Relaxed structures: MgWO4

In MgWO4, every O atom was replaced by S or Se. Each began in the structure of MgWO4, and the atoms and the lattice relaxed within its symmetry.

MgWO4 (P2/c), relaxed in r2SCAN (VASP):
{"group": "P2/c", "cell": {"a": 4.68, "b": 5.683, "c": 4.937, "beta": 90.54}, "sites": [["Mg", "2e", 0, 0.1691, 0.75], ["O", "4g", 0.2416, 0.1223, 0.099], ["O", "4g", 0.2832, 0.3919, 0.5652], ["W", "2f", 0.5, 0.3184, 0.25]]}

MgWS4 (P2/c), relaxed in PBEsol (VASP):
{"group": "P2/c", "cell": {"a": 5.634, "b": 7.146, "c": 5.954, "beta": 90.56}, "sites": [["Mg", "2e", 0, 0.1781, 0.75], ["S", "4g", 0.238, 0.1207, 0.1089], ["S", "4g", 0.2768, 0.4073, 0.5669], ["W", "2f", 0.5, 0.3242, 0.25]]}
